Relaxed structures: Cd3Hg2Se2Te3

In Cd3Hg2Se2Te3, every Hg atom was replaced by Be or Zn. Each began in the structure of Cd3Hg2Se2Te3, and the atoms and the lattice relaxed within its symmetry.

Cd3Hg2Se2Te3 (R3m), relaxed in r2SCAN (our DFT code):
{"group": "R3m", "cell": {"a": 4.532, "c": 55.281}, "sites": [["Cd", "3a", 0, 0, 0.2048], ["Cd", "3a", 0, 0, 0.5996], ["Cd", "3a", 0, 0, 0.8018], ["Hg", "3a", 0, 0, 0.3987], ["Hg", "3a", 0, 0, 0.9952], ["Se", "3a", 0, 0, 0.2528], ["Se", "3a", 0, 0, 0.6477], ["Te", "3a", 0, 0, 0.0467], ["Te", "3a", 0, 0, 0.4499], ["Te", "3a", 0, 0, 0.8529]]}

Cd3Hg2Se2Te3 (R3m), relaxed in PBEsol (our DFT code):
{"group": "R3m", "cell": {"a": 4.488, "c": 54.801}, "sites": [["Cd", "3a", 0, 0, 0.2048], ["Cd", "3a", 0, 0, 0.5995], ["Cd", "3a", 0, 0, 0.8018], ["Hg", "3a", 0, 0, 0.3988], ["Hg", "3a", 0, 0, 0.9951], ["Se", "3a", 0, 0, 0.2528], ["Se", "3a", 0, 0, 0.6477], ["Te", "3a", 0, 0, 0.0466], ["Te", "3a", 0, 0, 0.4499], ["Te", "3a", 0, 0, 0.8529]]}

Cd3Hg2Se2Te3 (R3m), relaxed in LDA (CP2K):
{"group": "R3m", "cell": {"a": 4.459, "c": 54.451}, "sites": [["Cd", "3a", 0, 0, 0.2049], ["Cd", "3a", 0, 0, 0.5995], ["Cd", "3a", 0, 0, 0.8019], ["Hg", "3a", 0, 0, 0.3988], ["Hg", "3a", 0, 0, 0.9949], ["Se", "3a", 0, 0, 0.2529], ["Se", "3a", 0, 0, 0.6477], ["Te", "3a", 0, 0, 0.0465], ["Te", "3a", 0, 0, 0.4499], ["Te", "3a", 0, 0, 0.853]]}

Cd3Be2Se2Te3 (R3m), relaxed in PBEsol (our DFT code):
{"group": "R3m", "cell": {"a": 4.198, "c": 52.805}, "sites": [["Be", "3a", 0, 0, 0.0008], ["Be", "3a", 0, 0, 0.3937], ["Cd", "3a", 0, 0, 0.2059], ["Cd", "3a", 0, 0, 0.607], ["Cd", "3a", 0, 0, 0.7965], ["Se", "3a", 0, 0, 0.255], ["Se", "3a", 0, 0, 0.6568], ["Te", "3a", 0, 0, 0.0466], ["Te", "3a", 0, 0, 0.4393], ["Te", "3a", 0, 0, 0.8486]]}

Cd3Zn2Se2Te3 (R3m), relaxed in r2SCAN (our DFT code):
{"group": "R3m", "cell": {"a": 4.383, "c": 54.119}, "sites": [["Cd", "3a", 0, 0, 0.201], ["Cd", "3a", 0, 0, 0.3966], ["Cd", "3a", 0, 0, 0.7947], ["Se", "3a", 0, 0, 0.3475], ["Se", "3a", 0, 0, 0.7459], ["Te", "3a", 0, 0, 0.1492], ["Te", "3a", 0, 0, 0.5555], ["Te", "3a", 0, 0, 0.9532], ["Zn", "3a", 0, 0, 0.0021], ["Zn", "3a", 0, 0, 0.6043]]}

Cd3Zn2Se2Te3 (R3m), relaxed in PBEsol (our DFT code):
{"group": "R3m", "cell": {"a": 4.347, "c": 53.606}, "sites": [["Cd", "3a", 0, 0, 0.2053], ["Cd", "3a", 0, 0, 0.6033], ["Cd", "3a", 0, 0, 0.799], ["Se", "3a", 0, 0, 0.2541], ["Se", "3a", 0, 0, 0.6526], ["Te", "3a", 0, 0, 0.0468], ["Te", "3a", 0, 0, 0.4446], ["Te", "3a", 0, 0, 0.8508], ["Zn", "3a", 0, 0, 0.3957], ["Zn", "3a", 0, 0, 0.9978]]}

Cd3Zn2Se2Te3 (R3m), relaxed in LDA (CP2K):
{"group": "R3m", "cell": {"a": 4.317, "c": 53.252}, "sites": [["Cd", "3a", 0, 0, 0.201], ["Cd", "3a", 0, 0, 0.3966], ["Cd", "3a", 0, 0, 0.7946], ["Se", "3a", 0, 0, 0.3473], ["Se", "3a", 0, 0, 0.7458], ["Te", "3a", 0, 0, 0.1491], ["Te", "3a", 0, 0, 0.5556], ["Te", "3a", 0, 0, 0.9533], ["Zn", "3a", 0, 0, 0.0024], ["Zn", "3a", 0, 0, 0.6044]]}
